Relaxed structures: TaNbCN

In TaNbCN, one C atom in 8 (next to 2 Nb and 4 Ta) was replaced by B, O or Ge. All runs used one cell of 32 atoms, in which the atoms and the lattice relaxed.

TaNbCN (Pmm2), relaxed in r2SCAN:
{"group": "Pmm2", "cell": {"a": 2.864, "b": 3.0, "c": 10.373}, "sites": [["C", "1a", 0, 0, 0.1658], ["C", "1a", 0, 0, 0.6701], ["N", "1b", 0, 0.5, 0.4152], ["N", "1b", 0, 0.5, 0.9157], ["Nb", "1c", 0.5, 0, 0.3319], ["Nb", "1d", 0.5, 0.5, 0.5845], ["Ta", "1c", 0.5, 0, 0.8322], ["Ta", "1d", 0.5, 0.5, 0.0845]]}

B substituting for C (next to 2 Nb and 4 Ta) in TaNbCN (Pmm2), 1 in 8, relaxed in r2SCAN:
{"group": "Fmm2", "cell": {"a": 6.023, "b": 11.461, "c": 20.808}, "sites": [["B", "4a", 0, 0, 0.1672], ["C", "4a", 0, 0, 0.4147], ["C", "4a", 0, 0, 0.6677], ["C", "4a", 0, 0, 0.915], ["C", "8c", 0, 0.2496, 0.1667], ["C", "8c", 0, 0.2499, 0.4151], ["N", "8b", 0.25, 0.25, 0.0419], ["N", "8b", 0.25, 0.25, 0.2929], ["N", "8d", 0.2478, 0, 0.7927], ["N", "8d", 0.2495, 0, 0.5418], ["Nb", "8c", 0, 0.1251, 0.5842], ["Nb", "8c", 0, 0.1253, 0.0826], ["Nb", "16e", 0.2496, 0.1251, 0.4575], ["Ta", "8c", 0, 0.1247, 0.8344], ["Ta", "8c", 0, 0.125, 0.334], ["Ta", "16e", 0.2462, 0.1254, 0.7082]]}

B substituting for C (next to 2 Nb and 4 Ta) in TaNbCN (Pmm2), 1 in 8, relaxed in PBE:
{"group": "Fmm2", "cell": {"a": 6.038, "b": 11.505, "c": 20.862}, "sites": [["B", "4a", 0, 0, 0.1668], ["C", "4a", 0, 0, 0.4149], ["C", "4a", 0, 0, 0.6674], ["C", "4a", 0, 0, 0.9153], ["C", "8c", 0, 0.2495, 0.1665], ["C", "8c", 0, 0.2499, 0.4153], ["N", "8b", 0.25, 0.25, 0.0419], ["N", "8b", 0.25, 0.25, 0.2929], ["N", "8d", 0.2478, 0, 0.7927], ["N", "8d", 0.2494, 0, 0.5418], ["Nb", "8c", 0, 0.1251, 0.584], ["Nb", "8c", 0, 0.1254, 0.0824], ["Nb", "16e", 0.2496, 0.1251, 0.4577], ["Ta", "8c", 0, 0.1247, 0.8345], ["Ta", "8c", 0, 0.125, 0.334], ["Ta", "16e", 0.2464, 0.1255, 0.7082]]}

O substituting for C (next to 2 Nb and 4 Ta) in TaNbCN (Pmm2), 1 in 8, relaxed in r2SCAN:
{"group": "Fmm2", "cell": {"a": 5.979, "b": 11.492, "c": 20.687}, "sites": [["C", "4a", 0, 0, 0.4151], ["C", "4a", 0, 0, 0.667], ["C", "4a", 0, 0, 0.9148], ["C", "8c", 0, 0.2489, 0.1681], ["C", "8c", 0, 0.2499, 0.415], ["N", "8b", 0.25, 0.25, 0.0424], ["N", "8b", 0.25, 0.25, 0.2915], ["N", "8d", 0.2474, 0, 0.0434], ["N", "8d", 0.2476, 0, 0.2911], ["Nb", "8c", 0, 0.1248, 0.584], ["Nb", "8c", 0, 0.1271, 0.0831], ["Nb", "16e", 0.2493, 0.125, 0.9577], ["O", "4a", 0, 0, 0.1675], ["Ta", "8c", 0, 0.1249, 0.3336], ["Ta", "8c", 0, 0.125, 0.8334], ["Ta", "16e", 0.246, 0.127, 0.7085]]}

O substituting for C (next to 2 Nb and 4 Ta) in TaNbCN (Pmm2), 1 in 8, relaxed in PBE:
{"group": "Fmm2", "cell": {"a": 5.996, "b": 11.535, "c": 20.747}, "sites": [["C", "4a", 0, 0, 0.4153], ["C", "4a", 0, 0, 0.6668], ["C", "4a", 0, 0, 0.915], ["C", "8c", 0, 0.249, 0.1678], ["C", "8c", 0, 0.25, 0.4152], ["N", "8b", 0.25, 0.25, 0.0423], ["N", "8b", 0.25, 0.25, 0.2916], ["N", "8d", 0.2474, 0, 0.0433], ["N", "8d", 0.2479, 0, 0.2912], ["Nb", "8c", 0, 0.1248, 0.5838], ["Nb", "8c", 0, 0.1271, 0.0829], ["Nb", "16e", 0.2495, 0.125, 0.9578], ["O", "4a", 0, 0, 0.1671], ["Ta", "8c", 0, 0.1249, 0.3337], ["Ta", "8c", 0, 0.125, 0.8336], ["Ta", "16e", 0.246, 0.1269, 0.7084]]}

Ge substituting for C (next to 2 Nb and 4 Ta) in TaNbCN (Pmm2), 1 in 8, relaxed in r2SCAN:
{"group": "Fmm2", "cell": {"a": 6.09, "b": 11.555, "c": 21.039}, "sites": [["C", "4a", 0, 0, 0.4148], ["C", "4a", 0, 0, 0.6682], ["C", "4a", 0, 0, 0.9154], ["C", "8c", 0, 0.2485, 0.1666], ["C", "8c", 0, 0.2496, 0.4153], ["Ge", "4a", 0, 0, 0.165], ["N", "8b", 0.25, 0.25, 0.0404], ["N", "8b", 0.25, 0.25, 0.2946], ["N", "8d", 0.2462, 0, 0.7941], ["N", "8d", 0.2499, 0, 0.5402], ["Nb", "8c", 0, 0.1238, 0.5838], ["Nb", "8c", 0, 0.1311, 0.0751], ["Nb", "16e", 0.2484, 0.1249, 0.4563], ["Ta", "8c", 0, 0.1245, 0.8362], ["Ta", "8c", 0, 0.1247, 0.3351], ["Ta", "16e", 0.2302, 0.13, 0.7123]]}

Ge substituting for C (next to 2 Nb and 4 Ta) in TaNbCN (Pmm2), 1 in 8, relaxed in PBE:
{"group": "Fmm2", "cell": {"a": 6.104, "b": 11.607, "c": 21.09}, "sites": [["C", "4a", 0, 0, 0.415], ["C", "4a", 0, 0, 0.6678], ["C", "4a", 0, 0, 0.9157], ["C", "8c", 0, 0.2482, 0.1665], ["C", "8c", 0, 0.2496, 0.4155], ["Ge", "4a", 0, 0, 0.1643], ["N", "8b", 0.25, 0.25, 0.0403], ["N", "8b", 0.25, 0.25, 0.2947], ["N", "8d", 0.2462, 0, 0.7941], ["N", "8d", 0.2494, 0, 0.5402], ["Nb", "8c", 0, 0.1236, 0.5838], ["Nb", "8c", 0, 0.1318, 0.075], ["Nb", "16e", 0.2482, 0.1249, 0.4565], ["Ta", "8c", 0, 0.1245, 0.8363], ["Ta", "8c", 0, 0.1247, 0.3349], ["Ta", "16e", 0.231, 0.1302, 0.7121]]}
